Relaxed structures: CsKCl2

Hydrostatic pressure was applied to CsKCl2. The atoms and the lattice relaxed at each pressure.

CsKCl2 (R-3m), relaxed in LDA (Quantum ESPRESSO):
{"group": "R-3m", "cell": {"a": 4.492, "c": 22.469}, "sites": [["Cl", "6c", 0, 0, 0.2403], ["Cs", "3a", 0, 0, 0], ["K", "3b", 0, 0, 0.5]]}

CsKCl2 (R-3m), relaxed in r2SCAN (VASP):
{"group": "R-3m", "cell": {"a": 4.661, "c": 23.338}, "sites": [["Cl", "6c", 0, 0, 0.2404], ["Cs", "3a", 0, 0, 0], ["K", "3b", 0, 0, 0.5]]}

CsKCl2 (R-3m), at 2 GPa, relaxed in PBEsol (VASP):
{"group": "R-3m", "cell": {"a": 4.46, "c": 22.438}, "sites": [["Cl", "6c", 0, 0, 0.2403], ["Cs", "3a", 0, 0, 0], ["K", "3b", 0, 0, 0.5]]}

CsKCl2 (R-3m), at 2 GPa, relaxed in LDA (Quantum ESPRESSO):
{"group": "R-3m", "cell": {"a": 4.349, "c": 22.164}, "sites": [["Cl", "6c", 0, 0, 0.2396], ["Cs", "3a", 0, 0, 0], ["K", "3b", 0, 0, 0.5]]}

CsKCl2 (R-3m), at 2 GPa, relaxed in r2SCAN (VASP):
{"group": "R-3m", "cell": {"a": 4.486, "c": 22.883}, "sites": [["Cl", "6c", 0, 0, 0.2396], ["Cs", "3a", 0, 0, 0], ["K", "3b", 0, 0, 0.5]]}

CsKCl2 (R-3m), at 4 GPa, relaxed in PBEsol (VASP):
{"group": "R-3m", "cell": {"a": 4.326, "c": 22.286}, "sites": [["Cl", "6c", 0, 0, 0.2399], ["Cs", "3a", 0, 0, 0], ["K", "3b", 0, 0, 0.5]]}

CsKCl2 (R-3m), at 4 GPa, relaxed in LDA (Quantum ESPRESSO):
{"group": "R-3m", "cell": {"a": 4.217, "c": 22.221}, "sites": [["Cl", "6c", 0, 0, 0.2394], ["Cs", "3a", 0, 0, 0], ["K", "3b", 0, 0, 0.5]]}

CsKCl2 (R-3m), at 4 GPa, relaxed in r2SCAN (VASP):
{"group": "R-3m", "cell": {"a": 4.342, "c": 22.811}, "sites": [["Cl", "6c", 0, 0, 0.2394], ["Cs", "3a", 0, 0, 0], ["K", "3b", 0, 0, 0.5]]}

CsKCl2 (R-3m), at 6 GPa, relaxed in PBEsol (VASP) (doubtful):
{"group": "R-3m", "cell": {"a": 4.188, "c": 22.511}, "sites": [["Cl", "6c", 0, 0, 0.2399], ["Cs", "3a", 0, 0, 0], ["K", "3b", 0, 0, 0.5]]}

CsKCl2 (R-3m), at 6 GPa, relaxed in LDA (Quantum ESPRESSO):
{"group": "R-3m", "cell": {"a": 4.071, "c": 22.64}, "sites": [["Cl", "6c", 0, 0, 0.2397], ["Cs", "3a", 0, 0, 0], ["K", "3b", 0, 0, 0.5]]}

CsKCl2 (R-3m), at 6 GPa, relaxed in r2SCAN (VASP):
{"group": "R-3m", "cell": {"a": 4.202, "c": 23.039}, "sites": [["Cl", "6c", 0, 0, 0.2395], ["Cs", "3a", 0, 0, 0], ["K", "3b", 0, 0, 0.5]]}
